Relaxed structures: Ni9In2Sn

In Ni9In2Sn, one Ni atom in 36 (site 1 of 4) was replaced by Zn or Pd. All runs used one cell of 48 atoms, in which the atoms and the lattice relaxed.

Ni9In2Sn (P4/mmm), spin-polarized, relaxed in r2SCAN:
{"group": "P4/mmm", "cell": {"a": 3.696, "c": 11.085}, "sites": [["In", "2h", 0.5, 0.5, 0.3333], ["Ni", "1a", 0, 0, 0], ["Ni", "2e", 0, 0.5, 0.5], ["Ni", "2g", 0, 0, 0.3324], ["Ni", "4i", 0, 0.5, 0.1655], ["Sn", "1c", 0.5, 0.5, 0]]}

Ni9In2Sn (P4/mmm), spin-polarized, relaxed in PBEsol:
{"group": "P4/mmm", "cell": {"a": 3.682, "c": 11.034}, "sites": [["In", "2h", 0.5, 0.5, 0.3335], ["Ni", "1a", 0, 0, 0], ["Ni", "2e", 0, 0.5, 0.5], ["Ni", "2g", 0, 0, 0.3322], ["Ni", "4i", 0, 0.5, 0.1654], ["Sn", "1c", 0.5, 0.5, 0]]}

Zn substituting for Ni (site 1 of 4) in Ni9In2Sn (P4/mmm), 1 in 36, spin-polarized, relaxed in r2SCAN:
{"group": "I4/mmm", "cell": {"a": 7.44, "c": 21.992}, "sites": [["In", "16m", 0.2484, 0.2484, 0.1667], ["Ni", "2b", 0, 0, 0.5], ["Ni", "4c", 0, 0.5, 0], ["Ni", "4e", 0, 0, 0.1656], ["Ni", "4e", 0, 0, 0.3329], ["Ni", "8g", 0, 0.5, 0.1665], ["Ni", "16n", 0, 0.2501, 0.2504], ["Ni", "16n", 0, 0.2504, 0.4159], ["Ni", "16n", 0, 0.2506, 0.0813], ["Sn", "8h", 0.242, 0.242, 0.5], ["Zn", "2a", 0, 0, 0]]}

Zn substituting for Ni (site 1 of 4) in Ni9In2Sn (P4/mmm), 1 in 36, spin-polarized, relaxed in PBEsol:
{"group": "I4/mmm", "cell": {"a": 7.414, "c": 21.89}, "sites": [["In", "16m", 0.2484, 0.2484, 0.1669], ["Ni", "2b", 0, 0, 0.5], ["Ni", "4c", 0, 0.5, 0], ["Ni", "4e", 0, 0, 0.1652], ["Ni", "4e", 0, 0, 0.3332], ["Ni", "8g", 0, 0.5, 0.1664], ["Ni", "16n", 0, 0.2499, 0.2504], ["Ni", "16n", 0, 0.2504, 0.4159], ["Ni", "16n", 0, 0.2506, 0.0813], ["Sn", "8h", 0.2422, 0.2422, 0.5], ["Zn", "2a", 0, 0, 0]]}

Pd substituting for Ni (site 1 of 4) in Ni9In2Sn (P4/mmm), 1 in 36, spin-polarized, relaxed in r2SCAN:
{"group": "I4/mmm", "cell": {"a": 7.425, "c": 22.16}, "sites": [["In", "16m", 0.25, 0.25, 0.333], ["Ni", "2b", 0, 0, 0.5], ["Ni", "4c", 0, 0.5, 0], ["Ni", "4e", 0, 0, 0.166], ["Ni", "4e", 0, 0, 0.3335], ["Ni", "8g", 0, 0.5, 0.167], ["Ni", "16n", 0, 0.2493, 0.4165], ["Ni", "16n", 0, 0.2496, 0.25], ["Ni", "16n", 0, 0.2568, 0.0841], ["Pd", "2a", 0, 0, 0], ["Sn", "8h", 0.246, 0.246, 0.5]]}

Pd substituting for Ni (site 1 of 4) in Ni9In2Sn (P4/mmm), 1 in 36, spin-polarized, relaxed in PBEsol:
{"group": "I4/mmm", "cell": {"a": 7.398, "c": 22.05}, "sites": [["In", "16m", 0.25, 0.25, 0.1672], ["Ni", "2b", 0, 0, 0.5], ["Ni", "4c", 0, 0.5, 0], ["Ni", "4e", 0, 0, 0.1657], ["Ni", "4e", 0, 0, 0.3335], ["Ni", "8g", 0, 0.5, 0.1671], ["Ni", "16n", 0, 0.2492, 0.4166], ["Ni", "16n", 0, 0.2495, 0.25], ["Ni", "16n", 0, 0.2569, 0.084], ["Pd", "2a", 0, 0, 0], ["Sn", "8h", 0.2461, 0.2461, 0.5]]}
